Tetragonal Sc5Pt4Zn from first principles

The starting structure is a calculated one from the Alexandria database (agm003639015).

Our DFT code relaxed the cell in r2SCAN, with our DFT code's soft PAW datasets, plane waves to 500 eV, Gaussian smearing of 0.1 eV. That geometry also served for the hybrid HSE06 (our DFT code). A copy was also relaxed with PBEsol (our DFT code) and the machine-learned potential PET-OMat-S.

Computing times, on virtual CPUs of a shared AMD EPYC server
Method | k-points | One run
r2SCAN (our DFT code) | 10×10×2 | 72 s on 1 CPU
r2SCAN (VASP) | 10×10×2 | not given
PBEsol (our DFT code) | 10×10×2 | 40 s on 1 CPU
mBEEF (VASP) | 10×10×2 | not given
r2SCAN+rVV10 (our DFT code) | 10×10×2 | 39 s on 1 CPU
HSE06 (our DFT code) | 10×10×2 | 42 s on 8 CPUs
PET-OMat-S | n/a | under 1 s on 1 CPU
One run is the wall time to compute the 10-atom cell from scratch, at fixed geometry with those k-points, plus any analysis of its bands, orbitals and charges, which differs between methods.

HSE06 tends to make a metal's bands too wide and its moments too large, so a GGA is often nearer to measurement. The density of states is a broadened average over interpolated bands, and can be 20% or more from the value at the Fermi level itself.

Formation energy (eV/atom): r2SCAN gives −1.152, PBEsol gives −1.053, PET-OMat-S gives −1.065
Volume per atom (Å³): r2SCAN gives 17.81, PBEsol gives 17.39, PET-OMat-S gives 18.18
Bulk modulus (GPa): PBEsol gives 132, PET-OMat-S gives 118
Density of states at E_F (states/eV per atom): r2SCAN gives 0.51, HSE06 gives 0.38, PBEsol gives 0.59
Highest phonon at Γ (cm⁻¹): PBEsol gives 321, PET-OMat-S gives 282

It has no band gap in r2SCAN. It has none in HSE06 either.

At 0 K, PBEsol finds no imaginary vibration at the zone centre.

The crystal is tetragonal (P4/mmm). Its primitive cell in POSCAR format:
Sc5Pt4Zn
1.0
3.3588 0 0
0 3.3588 0
0 0 15.7864
Sc Zn Pt
5 1 4
Direct
0 0 0
0 0 0.1981
0 0 0.8019
0 0 0.3958
0 0 0.6042
0.5 0.5 0.5
0.5 0.5 0.0984
0.5 0.5 0.9016
0.5 0.5 0.2978
0.5 0.5 0.7022